Relaxed structures: NbV5

In NbV5, every Nb atom was replaced by Zr, Mo or Hf. Each began in the structure of NbV5, and the atoms and the lattice relaxed within its symmetry.

NbV5 (Cmmm), relaxed in vdW-DF3-opt2 (Quantum ESPRESSO):
{"group": "Cmmm", "cell": {"a": 4.287, "b": 12.884, "c": 3.023}, "sites": [["Nb", "2a", 0, 0, 0], ["V", "2c", 0, 0.5, 0.5], ["V", "4i", 0, 0.3286, 0], ["V", "4j", 0, 0.1741, 0.5]]}

ZrV5 (Cmmm), relaxed in HSE06 (our DFT code) (doubtful: it relaxed to a cell whose proportions differ from the given one's by over 8%):
{"group": "Cmmm", "cell": {"a": 4.609, "b": 12.602, "c": 3.04}, "sites": [["V", "2c", 0, 0.5, 0.5], ["V", "4i", 0, 0.3316, 0], ["V", "4j", 0, 0.1881, 0.5], ["Zr", "2a", 0, 0, 0]]}

MoV5 (Cmmm), relaxed in PBEsol (our DFT code):
{"group": "Cmmm", "cell": {"a": 4.216, "b": 12.673, "c": 2.991}, "sites": [["Mo", "2a", 0, 0, 0], ["V", "2c", 0, 0.5, 0.5], ["V", "4i", 0, 0.3287, 0], ["V", "4j", 0, 0.1679, 0.5]]}

MoV5 (Cmmm), relaxed in vdW-DF3-opt2 (Quantum ESPRESSO):
{"group": "Cmmm", "cell": {"a": 4.232, "b": 12.722, "c": 3.003}, "sites": [["Mo", "2a", 0, 0, 0], ["V", "2c", 0, 0.5, 0.5], ["V", "4i", 0, 0.3287, 0], ["V", "4j", 0, 0.168, 0.5]]}

HfV5 (Cmmm), held on the lattice of NbV5, relaxed in PBEsol (our DFT code):
{"group": "Cmmm", "cell": {"a": 4.266, "b": 12.846, "c": 3.011}, "sites": [["Hf", "2a", 0, 0, 0], ["V", "2c", 0, 0.5, 0.5], ["V", "4i", 0, 0.3319, 0], ["V", "4j", 0, 0.1815, 0.5]]}

HfV5 (Cmmm), held on the lattice of NbV5, relaxed in r2SCAN (our DFT code):
{"group": "Cmmm", "cell": {"a": 4.293, "b": 12.985, "c": 3.036}, "sites": [["Hf", "2a", 0, 0, 0], ["V", "2c", 0, 0.5, 0.5], ["V", "4i", 0, 0.3325, 0], ["V", "4j", 0, 0.1823, 0.5]]}

HfV5 (Cmmm), held on the lattice of NbV5, relaxed in HSE06 (our DFT code):
{"group": "Cmmm", "cell": {"a": 4.251, "b": 13.084, "c": 3.008}, "sites": [["Hf", "2a", 0, 0, 0], ["V", "2c", 0, 0.5, 0.5], ["V", "4i", 0, 0.3336, 0], ["V", "4j", 0, 0.1855, 0.5]]}
